Relaxed structures: Ga5InN6

One point defect at a time was put into Ga5InN6: N vacancy (site 2 of 6); N vacancy (site 5 of 6). The perfect cell has 48 atoms. Its lattice was held, and the atoms relaxed.

A neutral N vacancy (site 2 of 6) in Ga5InN6 (P3m1), 48-atom cell, spin-polarized, relaxed in r2SCAN:
{"group": "P3m1", "cell": {"a": 6.476, "c": 15.911}, "sites": [["Ga", "1a", 0, 0, 0.0239], ["Ga", "1a", 0, 0, 0.3337], ["Ga", "1a", 0, 0, 0.6561], ["Ga", "1b", "1/3", "2/3", 0.1711], ["Ga", "1b", "1/3", "2/3", 0.4959], ["Ga", "3d", 0.0005, 0.5002, 0.3342], ["Ga", "3d", 0.0025, 0.5012, 0.007], ["Ga", "3d", 0.3335, 0.1668, 0.4954], ["Ga", "3d", 0.3363, 0.1681, 0.1731], ["Ga", "3d", 0.5006, 0.0013, 0.6573], ["In", "1b", "1/3", "2/3", 0.8305], ["In", "3d", 0.3054, 0.1527, 0.834], ["N", "1a", 0, 0, 0.2093], ["N", "1a", 0, 0, 0.533], ["N", "1b", "1/3", "2/3", 0.0486], ["N", "1b", "1/3", "2/3", 0.3723], ["N", "1b", "1/3", "2/3", 0.6944], ["N", "3d", 0.0006, 0.5003, 0.2106], ["N", "3d", 0.3332, 0.1666, 0.3718], ["N", "3d", 0.3334, 0.1667, 0.6952], ["N", "3d", 0.3356, 0.1678, 0.0485], ["N", "3d", 0.5001, 0.0002, 0.5336], ["N", "3d", 0.5024, 0.0048, 0.8869]]}

A neutral N vacancy (site 2 of 6) in Ga5InN6 (P3m1), 48-atom cell, spin-polarized, relaxed in PBE:
{"group": "P3m1", "cell": {"a": 6.549, "c": 16.084}, "sites": [["Ga", "1a", 0, 0, 0.0236], ["Ga", "1a", 0, 0, 0.3338], ["Ga", "1a", 0, 0, 0.6563], ["Ga", "1b", "1/3", "2/3", 0.171], ["Ga", "1b", "1/3", "2/3", 0.496], ["Ga", "3d", 0.0004, 0.5002, 0.3342], ["Ga", "3d", 0.0027, 0.5014, 0.0068], ["Ga", "3d", 0.3335, 0.1668, 0.4955], ["Ga", "3d", 0.3362, 0.1681, 0.173], ["Ga", "3d", 0.5005, 0.0011, 0.6575], ["In", "1b", "1/3", "2/3", 0.8308], ["In", "3d", 0.3064, 0.1532, 0.8339], ["N", "1a", 0, 0, 0.2093], ["N", "1a", 0, 0, 0.5332], ["N", "1b", "1/3", "2/3", 0.0485], ["N", "1b", "1/3", "2/3", 0.3723], ["N", "1b", "1/3", "2/3", 0.6948], ["N", "3d", 0.0006, 0.5003, 0.2106], ["N", "3d", 0.3332, 0.1666, 0.3719], ["N", "3d", 0.3334, 0.1667, 0.6953], ["N", "3d", 0.3358, 0.1679, 0.0483], ["N", "3d", 0.5, 0.0001, 0.5338], ["N", "3d", 0.5022, 0.0045, 0.8866]]}

A neutral N vacancy (site 2 of 6) in Ga5InN6 (P3m1), 48-atom cell, spin-polarized, relaxed in r2SCAN+D4:
{"group": "P3m1", "cell": {"a": 6.454, "c": 15.863}, "sites": [["Ga", "1a", 0, 0, 0.0232], ["Ga", "1a", 0, 0, 0.3337], ["Ga", "1a", 0, 0, 0.6561], ["Ga", "1b", "1/3", "2/3", 0.1712], ["Ga", "1b", "1/3", "2/3", 0.4959], ["Ga", "3d", 0.0005, 0.5002, 0.3342], ["Ga", "3d", 0.0025, 0.5012, 0.0071], ["Ga", "3d", 0.3335, 0.1668, 0.4953], ["Ga", "3d", 0.3361, 0.168, 0.173], ["Ga", "3d", 0.5007, 0.0014, 0.6573], ["In", "1b", "1/3", "2/3", 0.8303], ["In", "3d", 0.305, 0.1525, 0.8341], ["N", "1a", 0, 0, 0.2094], ["N", "1a", 0, 0, 0.533], ["N", "1b", "1/3", "2/3", 0.0487], ["N", "1b", "1/3", "2/3", 0.3723], ["N", "1b", "1/3", "2/3", 0.6943], ["N", "3d", 0.0006, 0.5003, 0.2106], ["N", "3d", 0.3332, 0.1666, 0.3718], ["N", "3d", 0.3334, 0.1667, 0.6953], ["N", "3d", 0.3355, 0.1678, 0.0485], ["N", "3d", 0.5001, 0.0002, 0.5336], ["N", "3d", 0.5024, 0.0047, 0.887]]}

A neutral N vacancy (site 5 of 6) in Ga5InN6 (P3m1), 48-atom cell, spin-polarized, relaxed in r2SCAN:
{"group": "P3m1", "cell": {"a": 6.476, "c": 15.911}, "sites": [["Ga", "1a", 0, 0, 0.164], ["Ga", "1a", 0, 0, 0.4951], ["Ga", "1c", "2/3", "1/3", 0.0089], ["Ga", "1c", "2/3", "1/3", 0.3335], ["Ga", "1c", "2/3", "1/3", 0.6566], ["Ga", "3d", 0.0003, 0.5002, 0.4946], ["Ga", "3d", 0.1658, 0.3315, 0.3326], ["Ga", "3d", 0.1669, 0.3339, 0.6567], ["Ga", "3d", 0.1674, 0.3348, 0.0118], ["Ga", "3d", 0.5005, 0.001, 0.1721], ["In", "1a", 0, 0, 0.8324], ["In", "3d", 0.0018, 0.5009, 0.8332], ["N", "1a", 0, 0, 0.3723], ["N", "1a", 0, 0, 0.6959], ["N", "1c", "2/3", "1/3", 0.211], ["N", "1c", "2/3", "1/3", 0.5335], ["N", "1c", "2/3", "1/3", 0.8886], ["N", "3d", 0.0006, 0.5003, 0.3716], ["N", "3d", 0.1656, 0.3311, 0.2094], ["N", "3d", 0.1656, 0.3313, 0.8917], ["N", "3d", 0.1667, 0.3334, 0.5338], ["N", "3d", 0.5001, 0.0003, 0.6958], ["N", "3d", 0.5009, 0.0017, 0.0498]]}

A neutral N vacancy (site 5 of 6) in Ga5InN6 (P3m1), 48-atom cell, spin-polarized, relaxed in PBE:
{"group": "P3m1", "cell": {"a": 6.549, "c": 16.084}, "sites": [["Ga", "1a", 0, 0, 0.1646], ["Ga", "1a", 0, 0, 0.4952], ["Ga", "1c", "2/3", "1/3", 0.0086], ["Ga", "1c", "2/3", "1/3", 0.3335], ["Ga", "1c", "2/3", "1/3", 0.6569], ["Ga", "3d", 0.0003, 0.5002, 0.4948], ["Ga", "3d", 0.1658, 0.3317, 0.3327], ["Ga", "3d", 0.1669, 0.3338, 0.657], ["Ga", "3d", 0.1674, 0.3349, 0.0114], ["Ga", "3d", 0.5006, 0.0011, 0.1718], ["In", "1a", 0, 0, 0.8326], ["In", "3d", 0.0017, 0.5008, 0.8331], ["N", "1a", 0, 0, 0.3724], ["N", "1a", 0, 0, 0.6962], ["N", "1c", "2/3", "1/3", 0.211], ["N", "1c", "2/3", "1/3", 0.5336], ["N", "1c", "2/3", "1/3", 0.8882], ["N", "3d", 0.0006, 0.5003, 0.3717], ["N", "3d", 0.1658, 0.3315, 0.2094], ["N", "3d", 0.1658, 0.3316, 0.8912], ["N", "3d", 0.1667, 0.3334, 0.534], ["N", "3d", 0.5002, 0.0003, 0.696], ["N", "3d", 0.501, 0.0019, 0.0496]]}

A neutral N vacancy (site 5 of 6) in Ga5InN6 (P3m1), 48-atom cell, spin-polarized, relaxed in r2SCAN+D4:
{"group": "P3m1", "cell": {"a": 6.454, "c": 15.863}, "sites": [["Ga", "1a", 0, 0, 0.1634], ["Ga", "1a", 0, 0, 0.495], ["Ga", "1c", "2/3", "1/3", 0.009], ["Ga", "1c", "2/3", "1/3", 0.3335], ["Ga", "1c", "2/3", "1/3", 0.6566], ["Ga", "3d", 0.0004, 0.5002, 0.4945], ["Ga", "3d", 0.1657, 0.3314, 0.3325], ["Ga", "3d", 0.167, 0.3339, 0.6567], ["Ga", "3d", 0.1671, 0.3342, 0.012], ["Ga", "3d", 0.5005, 0.0011, 0.1722], ["In", "1a", 0, 0, 0.8322], ["In", "3d", 0.002, 0.501, 0.8332], ["N", "1a", 0, 0, 0.3723], ["N", "1a", 0, 0, 0.6958], ["N", "1c", "2/3", "1/3", 0.2111], ["N", "1c", "2/3", "1/3", 0.5334], ["N", "1c", "2/3", "1/3", 0.8887], ["N", "3d", 0.0007, 0.5004, 0.3715], ["N", "3d", 0.1654, 0.3308, 0.2093], ["N", "3d", 0.1655, 0.3309, 0.892], ["N", "3d", 0.1667, 0.3335, 0.5338], ["N", "3d", 0.5001, 0.0003, 0.6959], ["N", "3d", 0.5009, 0.0018, 0.0499]]}
